Relaxed structures: RbMgN3O6

In RbMgN3O6, every N atom was replaced by P or As. Each began in the structure of RbMgN3O6, and the atoms and the lattice relaxed within its symmetry.

RbMgN3O6 (R3), relaxed in LDA (VASP):
{"group": "R3", "cell": {"a": 7.171, "c": 8.59}, "sites": [["Mg", "3a", 0, 0, 0.4635], ["N", "9b", 0.185, 0.7899, 0.3053], ["O", "9b", 0.0038, 0.7784, 0.2944], ["O", "9b", 0.0975, 0.3963, 0.4149], ["Rb", "3a", 0, 0, 0.0059]]}

RbMgN3O6 (R3), relaxed in r2SCAN+D3(BJ)-ATM (our DFT code):
{"group": "R3", "cell": {"a": 7.34, "c": 8.776}, "sites": [["Mg", "3a", 0, 0, 0.4615], ["N", "9b", 0.185, 0.7917, 0.306], ["O", "9b", 0.008, 0.7809, 0.2963], ["O", "9b", 0.0995, 0.3957, 0.4128], ["Rb", "3a", 0, 0, 0.0061]]}

RbMgN3O6 (R3), relaxed in r2SCAN-L (VASP):
{"group": "R3", "cell": {"a": 7.355, "c": 8.76}, "sites": [["Mg", "3a", 0, 0, 0.4601], ["N", "9b", 0.1879, 0.7922, 0.305], ["O", "9b", 0.0089, 0.7824, 0.2973], ["O", "9b", 0.0973, 0.3989, 0.413], ["Rb", "3a", 0, 0, 0.0066]]}

RbMgN3O6 (R3), relaxed in PBEsol+D3 (SIESTA):
{"group": "R3", "cell": {"a": 7.275, "c": 8.765}, "sites": [["Mg", "3a", 0, 0, 0.4653], ["N", "9b", 0.1786, 0.7867, 0.3065], ["O", "9b", 0.0996, 0.3858, 0.4178], ["O", "9b", 0.1104, 0.6694, 0.9573], ["Rb", "3a", 0, 0, 0.0027]]}

RbMgP3O6 (R3), relaxed in PBEsol (our DFT code):
{"group": "R3", "cell": {"a": 9.163, "c": 7.373}, "sites": [["Mg", "3a", 0, 0, 0.4314], ["O", "9b", 0.0178, 0.3045, 0.8025], ["O", "9b", 0.0795, 0.8655, 0.2888], ["P", "9b", 0.1198, 0.3734, 0.2774], ["Rb", "3a", 0, 0, 0.9755]]}

RbMgP3O6 (R3), relaxed in LDA (VASP):
{"group": "R3", "cell": {"a": 8.97, "c": 7.301}, "sites": [["Mg", "3a", 0, 0, 0.4298], ["O", "9b", 0.0179, 0.3043, 0.8027], ["O", "9b", 0.0753, 0.8607, 0.2889], ["P", "9b", 0.1227, 0.3759, 0.2769], ["Rb", "3a", 0, 0, 0.9777]]}

RbMgP3O6 (R3), relaxed in r2SCAN+D3(BJ)-ATM (our DFT code):
{"group": "R3", "cell": {"a": 9.06, "c": 7.381}, "sites": [["Mg", "3a", 0, 0, 0.4347], ["O", "9b", 0.0212, 0.3118, 0.7974], ["O", "9b", 0.076, 0.8609, 0.2925], ["P", "9b", 0.1203, 0.3727, 0.2777], ["Rb", "3a", 0, 0, 0.9755]]}

RbMgP3O6 (R3), relaxed in PBEsol+D3 (SIESTA):
{"group": "R3", "cell": {"a": 8.88, "c": 7.43}, "sites": [["Mg", "3a", 0, 0, 0.437], ["O", "9b", 0.0206, 0.3823, 0.4622], ["O", "9b", 0.0678, 0.8495, 0.294], ["P", "9b", 0.1239, 0.377, 0.2761], ["Rb", "3a", 0, 0, 0.9789]]}

RbMgAs3O6 (R3), relaxed in PBEsol (our DFT code):
{"group": "R3", "cell": {"a": 9.484, "c": 7.846}, "sites": [["As", "9b", 0.1264, 0.3842, 0.2753], ["Mg", "3a", 0, 0, 0.3956], ["O", "9b", 0.0193, 0.293, 0.8122], ["O", "9b", 0.0753, 0.8654, 0.2895], ["Rb", "3a", 0, 0, 0.9862]]}

RbMgAs3O6 (R3), relaxed in LDA (VASP):
{"group": "R3", "cell": {"a": 9.23, "c": 7.772}, "sites": [["As", "9b", 0.1309, 0.3891, 0.274], ["Mg", "3a", 0, 0, 0.3952], ["O", "9b", 0.0213, 0.2932, 0.8119], ["O", "9b", 0.0686, 0.8567, 0.2902], ["Rb", "3a", 0, 0, 0.9894]]}

RbMgAs3O6 (R3), relaxed in r2SCAN+D3(BJ)-ATM (our DFT code):
{"group": "R3", "cell": {"a": 9.347, "c": 7.849}, "sites": [["As", "9b", 0.1279, 0.3843, 0.2756], ["Mg", "3a", 0, 0, 0.3995], ["O", "9b", 0.0241, 0.3021, 0.8062], ["O", "9b", 0.0705, 0.8591, 0.2938], ["Rb", "3a", 0, 0, 0.9868]]}

RbMgAs3O6 (R3), relaxed in r2SCAN-L (VASP):
{"group": "R3", "cell": {"a": 9.405, "c": 7.892}, "sites": [["As", "9b", 0.1282, 0.3854, 0.2754], ["Mg", "3a", 0, 0, 0.3953], ["O", "9b", 0.0238, 0.2986, 0.8087], ["O", "9b", 0.0711, 0.8605, 0.2929], ["Rb", "3a", 0, 0, 0.9867]]}

RbMgAs3O6 (R3), relaxed in PBEsol+D3 (SIESTA):
{"group": "R3", "cell": {"a": 9.121, "c": 7.974}, "sites": [["As", "9b", 0.13, 0.388, 0.2722], ["Mg", "3a", 0, 0, 0.4023], ["O", "9b", 0.0214, 0.3963, 0.4654], ["O", "9b", 0.0583, 0.8415, 0.3018], ["Rb", "3a", 0, 0, 0.9924]]}
